In6P3Sb2As (Cm)

This crystal was modelled from In2PSb (R3m; itself made from InP by substitution) by replacing 33.3% of the Sb by As in an ordered pattern.

How was it computed?
PBEsol: plane-wave DFT (VASP), gave the structure
SevenNet-0: machine-learned potential, relaxed for itself

Computing times, on virtual CPUs of a shared server
Method | k-points | One run
PBEsol (VASP) | 4×4×4 | 2.7 min on 2 CPUs
SevenNet-0 | n/a | under 1 s on 1 CPU
One run is the wall time to compute the 12-atom cell from scratch, at fixed geometry with those k-points, plus any analysis of its bands, orbitals and charges, which differs between methods.

The formation energy's elemental references include orthorhombic P.

What does the calculation predict?
Property | PBEsol | SevenNet-0
Formation energy (eV/atom) | −0.117 | −0.151
Volume per atom (Å³) | 28.79 | 30.17
Bulk modulus (GPa) | 54 | 41
Highest TO phonon at Γ (cm⁻¹) | 299 | 286

It has no band gap in PBEsol.

What is known of its stability?
At 0 K, PBEsol finds no imaginary vibration at the zone centre.

Where are the atoms?
The crystal is monoclinic (Cm). Its primitive cell in fractional coordinates:
a, b, c = 7.5, 7.492, 7.521 Å; α, β, γ = 109.32°, 99.51°, 60.04°
P 0 0.1248 0.3756
P 0.3291 0.461 0.3767
P 0.6709 0.7901 0.3767
In 0 0.9925 0.016
In 0.3153 0.3551 0.0184
In 0.6847 0.6704 0.0184
In 0 0.4969 0.4936
In 0.3343 0.8263 0.4789
In 0.6657 0.1606 0.4789
As 0 0.6245 0.8709
Sb 0.3362 0.9558 0.873
Sb 0.6638 0.292 0.873